Crystal record: BaSrPt2AsP (P-3m1)

BaSrPt2AsP was derived from BaSrPt2As2 (P-3m1; itself made from SrPtAs by substitution) by making a 2 + 2 superlattice of As and P (0001) planes.

How was it computed?
We optimised the atoms and lattice with plane-wave PBEsol in VASP, keeping the symmetry. For comparison we relaxed it with the machine-learned potential PET-OMat-S.

Computing times, on virtual CPUs of a shared server
Method | k-points | One run
PBEsol (VASP) | 8×8×2 | 4.3 min on 2 CPUs
PET-OMat-S | n/a | under 1 s on 1 CPU
One run is the wall time to compute the 12-atom cell from scratch, at fixed geometry with those k-points, plus any analysis of its bands, orbitals and charges, which differs between methods.

The density of states is a broadened average over interpolated bands, and can be 20% or more from the value at the Fermi level itself. The formation energy's elemental references include orthorhombic P.

What does the calculation predict?
Property | Method and value
Formation energy (eV/atom) | PBEsol gives −1.013, PET-OMat-S gives −1.012
Volume per atom (Å³) | PBEsol gives 23.48, PET-OMat-S gives 24.50
Bulk modulus (GPa) | PET-OMat-S gives 74
Density of states within 0.4 eV of E_F (states/eV per atom) | PBEsol gives 0.54

It has no band gap in PBEsol.

What is known of its stability?
At 0 K, PET-OMat-S finds no imaginary vibration in a supercell of 48 atoms.

Where are the atoms?
The crystal is trigonal (P-3m1). Its primitive cell in POSCAR format:
BaSrPt2AsP
1.0
4.1866 0 0
-2.0933 3.6257 0
0 0 18.5647
P As Sr Ba Pt
2 2 2 2 4
Direct
0.6667 0.3333 0.3718
0.3333 0.6667 0.6282
0.6667 0.3333 0.8693
0.3333 0.6667 0.1307
0 0 0.2542
0 0 0.7458
0 0 0
0 0 0.5
0.6667 0.3333 0.133
0.6667 0.3333 0.6294
0.3333 0.6667 0.3706
0.3333 0.6667 0.867